Relaxed structures: BaMnZnF6

One point defect at a time was put into BaMnZnF6: F vacancy; Xe interstitial. The perfect cell has 27 atoms. Its lattice was held, and the atoms relaxed.

BaMnZnF6 (P312), spin-polarized, relaxed in r2SCAN (VASP):
{"group": "P312", "cell": {"a": 5.486, "c": 5.53}, "sites": [["Ba", "1a", 0, 0, 0], ["F", "6l", 0.0099, 0.3798, 0.2919], ["Mn", "1f", "2/3", "1/3", 0.5], ["Zn", "1d", "1/3", "2/3", 0.5]]}

BaMnZnF6 (P312), spin-polarized, relaxed in AM05 (SIESTA):
{"group": "P312", "cell": {"a": 5.515, "c": 5.531}, "sites": [["Ba", "1a", 0, 0, 0], ["F", "6l", 0.0085, 0.3796, 0.2917], ["Mn", "1f", "2/3", "1/3", 0.5], ["Zn", "1d", "1/3", "2/3", 0.5]]}

A neutral F vacancy in BaMnZnF6 (P312), 27-atom cell, spin-polarized, relaxed in r2SCAN (VASP):
26
Lattice="5.4862 0 5.5296 -2.7431 4.7512 5.5296 -2.7431 -4.7512 5.5296" pbc="T T T"
F -1.799 -2.982 3.804
F -1.878 -0.01 3.948
F 3.406 -0.029 3.951
F -1.876 3.128 4.213
Ba 0.185 -0.16 5.629
Ba -2.802 -4.516 5.675
F 1.628 -2.633 7.046
F -1.259 -2.02 6.983
F 2.383 0.183 7.156
F -0.891 1.687 7.159
F 1.8 3.023 7.267
Zn -2.986 -1.768 8.184
Mn -2.756 1.486 8.154
Mn -0.03 -3.134 8.329
Zn 2.795 -1.475 8.314
Zn 0.043 3.114 8.306
Mn 2.907 1.715 8.495
F -2.104 -0.223 9.216
F 1.062 -1.655 9.422
F 1.003 1.715 9.436
F -1.645 2.823 9.433
F -1.764 -3.034 9.471
Ba -0.242 0.085 11.038
F 1.901 -0.071 12.559
F -3.31 -0.084 12.651
F 1.731 3.041 12.676

A neutral F vacancy in BaMnZnF6 (P312), 27-atom cell, spin-polarized, relaxed in PBEsol (GPAW):
26
Lattice="5.4884 0 5.5216 -2.7442 4.7531 5.5216 -2.7442 -4.7531 5.5216" pbc="T T T"
F -1.818 -3.006 3.809
F 3.403 -0.029 3.937
F 0.984 1.682 3.924
F -1.849 -0.028 3.977
F -1.992 3.076 4.29
Ba 0.228 -0.168 5.626
F 1.627 -2.565 7.016
F -1.279 -2.021 6.957
F 2.506 0.268 7.152
F -0.887 1.65 7.151
F 1.798 3.053 7.221
Zn -3.003 -1.789 8.143
Mn -2.76 1.463 8.146
Mn -0.031 -3.132 8.305
Zn 2.815 -1.462 8.333
Zn 0.051 3.107 8.266
Mn 2.959 1.754 8.496
F -2.151 -0.254 9.227
F 1.054 -1.625 9.391
F 1.024 1.692 9.369
F -1.621 2.799 9.427
Ba -0.243 0.123 11.004
Ba 2.643 -4.508 11.214
F 1.882 -0.068 12.528
F -3.341 -0.086 12.631
F 1.732 3.034 12.677

A neutral F vacancy in BaMnZnF6 (P312), 27-atom cell, spin-polarized, relaxed in AM05 (SIESTA):
26
Lattice="5.5149 0 5.5311 -2.7574 4.776 5.5311 -2.7574 -4.776 5.5311" pbc="T T T"
F -1.814 -3.008 3.817
F 3.434 -0.014 3.934
F -1.871 -0.005 3.953
F -1.945 3.083 4.27
Ba 0.203 -0.161 5.635
F 1.619 -2.611 7.032
F -1.282 -2.038 6.989
F 2.47 0.231 7.148
F -0.909 1.676 7.161
F 1.824 3.042 7.252
Zn -3.017 -1.782 8.19
Mn -2.772 1.484 8.161
Mn -0.036 -3.151 8.327
Zn 2.82 -1.479 8.331
Zn 0.048 3.125 8.285
Mn 2.95 1.743 8.502
F -2.154 -0.214 9.254
F 1.056 -1.653 9.415
F 1.016 1.715 9.408
F -1.65 2.844 9.426
F -1.758 -3.073 9.473
Ba -0.236 0.107 11.039
Ba 2.679 -4.556 11.216
F -3.325 -0.081 12.642
F 1.906 -0.058 12.562
F 1.735 3.033 12.683

A neutral Xe interstitial in BaMnZnF6 (P312), 27-atom cell, spin-polarized, relaxed in r2SCAN (VASP):
28
Lattice="5.4862 0 5.5296 -2.7431 4.7512 5.5296 -2.7431 -4.7512 5.5296" pbc="T T T"
F -0.925 0.075 2.13
F -1.378 2.723 3.485
F -1.369 -2.404 3.868
F 1.014 1.53 4.135
Ba -0.359 -0.32 5.53
Ba -2.278 4.109 5.504
F 1.93 -0.056 6.924
F -1.25 -2.404 6.999
F -0.972 2.03 6.99
F -2.668 -0.153 7.192
F 1.767 -2.724 7.574
Zn 3.119 -1.332 8.001
Mn 2.792 1.448 8.076
Mn -2.59 1.559 8.294
Zn 0.209 3.175 8.294
Mn 0.005 -3.226 8.513
Zn -2.239 -1.554 8.588
F -0.3 -1.008 8.929
F 1.202 1.887 9.391
F 0.997 4.643 9.45
F 2.877 -0.05 9.59
F -1.374 2.724 9.598
F -2.588 0.06 9.869
Xe 1.54 -2.391 11.059
Ba -0.226 0.554 11.085
F 1.599 2.31 12.249
F -0.869 -1.627 12.668
F -3.153 -0.072 12.727

A neutral Xe interstitial in BaMnZnF6 (P312), 27-atom cell, spin-polarized, relaxed in PBEsol (GPAW):
28
Lattice="5.4884 0 5.5216 -2.7442 4.7531 5.5216 -2.7442 -4.7531 5.5216" pbc="T T T"
F -0.959 0.084 2.05
F -1.388 2.745 3.449
F -1.344 -2.373 3.864
F 0.979 1.51 4.124
Ba -0.364 -0.324 5.522
Ba -2.28 4.09 5.495
F 1.895 -0.076 6.919
F -1.221 -2.383 7.002
F -0.976 2.044 6.965
F -2.63 -0.147 7.179
F 1.781 -2.744 7.594
Zn 3.125 -1.331 7.979
Mn 2.794 1.449 8.02
Mn -2.583 1.564 8.282
Zn 0.215 3.18 8.282
Mn 0.006 -3.227 8.545
Zn -2.237 -1.551 8.586
F -0.309 -1.042 8.993
F 1.188 1.852 9.343
F 1.009 4.637 9.46
F 2.913 -0.036 9.563
F -1.364 2.716 9.599
F -2.606 0.064 9.869
Xe 1.577 -2.372 11.043
Ba -0.244 0.564 11.07
F 1.595 2.295 12.217
F -0.87 -1.614 12.627
F -3.193 -0.067 12.744
